Computed properties of In4AlGa3P4As4 (P1)

In4AlGa3P4As4 was modelled from InGaPAs (I212121; itself made from InP by substitution) by replacing 25% of the Ga by Al in an ordered pattern.

How was it computed?
Structure relaxed by PBEsol in the program VASP. Also run on that structure: the hybrid HSE06@PBE (GPAW). Relaxed separately: the machine-learned potential PET-OMat-S.

Computing times, on virtual CPUs of a shared server
Method | k-points | One run
PBEsol (VASP) | 4×4×4 | not given
r2SCAN+D3(BJ) (VASP) | 4×4×4 | not given
HSE06@PBE (GPAW) | 2×2×2 | 2.3 min on 4 CPUs
PET-OMat-S | n/a | under 1 s on 1 CPU
One run is the wall time to compute the 16-atom cell from scratch, at fixed geometry with those k-points, plus any analysis of its bands, orbitals and charges, which differs between methods.

The formation energy's elemental references include orthorhombic P.

Where are the atoms?
The crystal is triclinic (P1). Its primitive cell in extended XYZ format, in Å:
16
Lattice="-2.8786 5.7864 -2.8774 2.8786 5.7862 2.8769 5.7568 0.0002 -5.7539" pbc="T T T"
P 2.88 4.22 -4.314
P 0 10.004 -1.44
P 5.759 7.355 -4.316
P 2.879 1.566 -1.439
Al 4.391 8.681 -2.876
Ga 1.513 2.892 -0.001
Ga 4.243 2.895 -2.877
Ga 1.365 8.678 -0.001
As 2.877 10.006 -4.317
As 0 4.222 -1.44
As 5.756 1.563 -4.316
As 2.878 7.354 -1.436
In 7.196 5.785 -2.944
In 1.44 5.789 -2.94
In 4.32 5.787 -5.688
In 4.316 5.786 0.064

What does the calculation predict?
Method | Band gap (eV) | Formation energy (eV/atom) | Volume per atom (Å³) | Bulk modulus (GPa)
PBEsol | 0.53 | −0.275 | 23.96 | n/a
HSE06@PBE | 1.32 | n/a | n/a | n/a
PET-OMat-S | n/a | −0.304 | 24.98 | 60

In PBEsol the gap is direct in this ordered cell; the valence edge is mainly As p and P p. The tight-binding model GFN1-xTB has no result, as it failed a test of convergence.

What is known of its stability?
At 0 K, PET-OMat-S finds no imaginary vibration at the zone centre.